Relaxed structures: Sb

In pure Sb, every Sb atom was replaced by Si, Ge, Sn or Bi. Each began in the structure of Sb, and the atoms and the lattice relaxed within its symmetry.

Sb (Pm-3m), unstable to distortion according to a learned potential, relaxed in vdW-DF-cx (SIESTA):
{"group": "Pm-3m", "cell": {"a": 3.085}, "sites": [["Sb", "1a", 0, 0, 0]]}

Si (Pm-3m), unstable to distortion according to a learned potential, relaxed in vdW-DF-cx (SIESTA):
{"group": "Pm-3m", "cell": {"a": 2.541}, "sites": [["Si", "1a", 0, 0, 0]]}

Ge (Pm-3m), relaxed in vdW-DF-cx (SIESTA):
{"group": "Pm-3m", "cell": {"a": 2.726}, "sites": [["Ge", "1a", 0, 0, 0]]}

Bi (Pm-3m), unstable to distortion according to a learned potential, relaxed in vdW-DF-cx (SIESTA):
{"group": "Pm-3m", "cell": {"a": 3.236}, "sites": [["Bi", "1a", 0, 0, 0]]}
